Crystal record: Ca4Zn4Si3Ge (Imm2)

This crystal was built from CaZnSi (P63mc) by replacing 25% of the Si by Ge in an ordered pattern.

Method
The geometry is from r2SCAN (500 eV cutoff) under symmetry constraints. Values from the hybrid HSEsol and PBEsol follow a separate relaxation.

Computing times, on virtual CPUs of a shared Intel Xeon server
Method | k-points | One run
r2SCAN | 7×7×7 | 2.2 min on 2 CPUs
PBEsol | 7×7×7 | 5.1 min on 1 CPU
HSEsol | 7×7×7 | 1.9 min on 12 CPUs
One run is the wall time to compute the 12-atom cell from scratch, at fixed geometry with those k-points, plus any analysis of its bands, orbitals and charges, which differs between methods.

HSEsol tends to make a metal's bands too wide and its moments too large, so a GGA is often nearer to measurement. HSEsol is HSE06's screened hybrid on PBEsol in place of PBE. The density of states is a broadened average over interpolated bands, and can be 20% or more from the value at the Fermi level itself.

Structure
The crystal is orthorhombic (Imm2). Its primitive cell in fractional coordinates:
a, b, c = 4.207, 7.292, 9.295 Å; α, β, γ = 113.09°, 103.08°, 90°
Ge 0.6242 0.9582 0.2483
Si 0.1242 0.457 0.2483
Si 0.3743 0.0409 0.7486
Si 0.874 0.5406 0.748
Ca 0.9992 0.9991 0.9984
Ca 0.4985 0.4987 0.9971
Ca 0.7498 0.7499 0.4995
Ca 0.2491 0.2489 0.4982
Zn 0.8741 0.2076 0.7482
Zn 0.3742 0.7077 0.7484
Zn 0.1242 0.7863 0.2483
Zn 0.6242 0.295 0.2483

Stability
At 0 K, r2SCAN finds no imaginary vibration at the zone centre.

Properties
Property | Method and value
Formation energy (eV/atom) | r2SCAN gives −0.551, PBEsol gives −0.496
Volume per atom (Å³) | r2SCAN gives 21.18, HSEsol gives 20.84, PBEsol gives 20.51
Bulk modulus (GPa) | PBEsol gives 58
Density of states within 0.4 eV of E_F (states/eV per atom) | r2SCAN gives 0.24, HSEsol gives 0.18, PBEsol gives 0.27
Shear modulus (GPa) | PBEsol gives 45
Debye temperature from elasticity (K) | PBEsol gives 407

It has no band gap in r2SCAN, and the states at the Fermi level are mainly Ca d and Zn p. It has none in HSEsol either.